Relaxed structures: SnGe4SiN8

The amount of Ga in SnGe4SiN8 was varied, by putting it in place of one Ge atom in cells of 56 and 14 atoms. In each cell the atoms and the lattice relaxed.

SnGe4SiN8 (F-43m), relaxed in PBEsol+D3(BJ) (GPAW):
{"group": "F-43m", "cell": {"a": 8.269}, "sites": [["Ge", "16e", 0.1244, 0.1244, 0.8756], ["N", "16e", 0.1112, 0.1112, 0.1112], ["N", "16e", 0.1285, 0.1285, 0.6285], ["Si", "4b", 0, 0, 0.5], ["Sn", "4c", 0.25, 0.25, 0.25]]}

SnGe4SiN8 (F-43m), relaxed in HSE06 (our DFT code):
{"group": "F-43m", "cell": {"a": 8.269}, "sites": [["Ge", "16e", 0.124, 0.124, 0.876], ["N", "16e", 0.1109, 0.1109, 0.1109], ["N", "16e", 0.1287, 0.1287, 0.6287], ["Si", "4b", 0, 0, 0.5], ["Sn", "4c", 0.25, 0.25, 0.25]]}

Ga substituting for Ge in SnGe4SiN8 (F-43m), 6.25% Ga, relaxed in r2SCAN (our DFT code):
{"group": "R3m", "cell": {"a": 11.751, "c": 14.361}, "sites": [["Ga", "3a", 0, 0, 0.3747], ["Ge", "9b", 0.0004, 0.5002, 0.3759], ["Ge", "9b", 0.0826, 0.1652, 0.5406], ["Ge", "9b", 0.1679, 0.084, 0.2087], ["Ge", "18c", 0.0012, 0.2504, 0.8748], ["N", "3a", 0, 0, 0.1288], ["N", "3a", 0, 0, 0.611], ["N", "9b", 0.0002, 0.5001, 0.6111], ["N", "9b", 0.0832, 0.1665, 0.2876], ["N", "9b", 0.0927, 0.1854, 0.7966], ["N", "9b", 0.1504, 0.0752, 0.4656], ["N", "9b", 0.1669, 0.3338, 0.4615], ["N", "9b", 0.1712, 0.0856, 0.9572], ["N", "18c", 0.0055, 0.2528, 0.6242], ["N", "18c", 0.0929, 0.4067, 0.7962], ["Si", "3a", 0, 0, 0.0002], ["Si", "9b", 0.1668, 0.3336, 0.3324], ["Sn", "3a", 0, 0, 0.7502], ["Sn", "9b", 0.0005, 0.5003, 0.7507]]}

Ga substituting for Ge in SnGe4SiN8 (F-43m), 6.25% Ga, relaxed in PBEsol (our DFT code):
{"group": "R3m", "cell": {"a": 11.767, "c": 14.378}, "sites": [["Ga", "3a", 0, 0, 0.3745], ["Ge", "9b", 0.0003, 0.5002, 0.3757], ["Ge", "9b", 0.0827, 0.1654, 0.5406], ["Ge", "9b", 0.1677, 0.0838, 0.2088], ["Ge", "18c", 0.001, 0.2503, 0.8749], ["N", "3a", 0, 0, 0.1287], ["N", "3a", 0, 0, 0.6109], ["N", "9b", 0.0002, 0.5001, 0.6111], ["N", "9b", 0.0832, 0.1664, 0.2877], ["N", "9b", 0.0927, 0.1854, 0.7966], ["N", "9b", 0.1502, 0.0751, 0.4654], ["N", "9b", 0.1669, 0.3338, 0.4614], ["N", "9b", 0.1711, 0.0855, 0.9572], ["N", "18c", 0.0054, 0.2527, 0.6242], ["N", "18c", 0.093, 0.4067, 0.7962], ["Si", "3a", 0, 0, 0.0003], ["Si", "9b", 0.1668, 0.3336, 0.3325], ["Sn", "3a", 0, 0, 0.7502], ["Sn", "9b", 0.0005, 0.5002, 0.7507]]}

Ga substituting for Ge in SnGe4SiN8 (F-43m), 25% Ga, relaxed in r2SCAN (our DFT code):
14
Lattice="-4.1454 -0.0325 -4.1454 0 -4.1779 -4.1779 -4.1779 -4.1779 0" pbc="T T T"
N -7.413 -7.425 -7.413
N -5.109 -5.12 -7.413
Sn -6.257 -6.277 -6.257
N -3.088 -5.268 -5.201
N -5.219 -3.137 -5.219
N -5.099 -7.435 -5.099
N -7.413 -5.12 -5.109
Si -4.145 -4.211 -4.145
N -5.201 -5.268 -3.088
N -3.088 -3.155 -3.088
Ge -1.033 -3.145 -3.136
Ga -3.109 -1.069 -3.109
Ge -3.136 -3.145 -1.033
Ge -1.033 -1.042 -1.033

Ga substituting for Ge in SnGe4SiN8 (F-43m), 25% Ga, relaxed in PBEsol (our DFT code):
14
Lattice="-4.1481 -0.0353 -4.1481 0 -4.1834 -4.1834 -4.1834 -4.1834 0" pbc="T T T"
N -7.42 -7.439 -7.42
N -5.111 -5.13 -7.42
Sn -6.264 -6.286 -6.264
N -3.091 -5.276 -5.207
N -5.223 -3.143 -5.223
N -5.104 -7.446 -5.104
N -7.42 -5.13 -5.111
Si -4.15 -4.217 -4.15
N -5.207 -5.276 -3.091
N -3.091 -3.159 -3.091
Ge -1.036 -3.147 -3.139
Ga -3.11 -1.073 -3.11
Ge -3.139 -3.147 -1.036
Ge -1.036 -1.045 -1.036

Ga substituting for Ge in SnGe4SiN8 (F-43m), 25% Ga, relaxed in PBEsol+D3(BJ) (GPAW):
14
Lattice="-4.1355 -0.0339 -4.1355 0 -4.1694 -4.1694 -4.1694 -4.1694 0" pbc="T T T"
N -7.396 -7.399 -7.396
N -5.109 -5.112 -7.396
Sn -6.243 -6.265 -6.243
N -3.079 -5.26 -5.183
N -5.207 -3.131 -5.207
N -5.091 -7.418 -5.091
N -7.396 -5.112 -5.109
Si -4.136 -4.203 -4.136
N -5.183 -5.26 -3.079
N -3.079 -3.155 -3.079
Ge -1.034 -3.135 -3.127
Ga -3.097 -1.072 -3.097
Ge -3.127 -3.135 -1.034
Ge -1.034 -1.043 -1.034
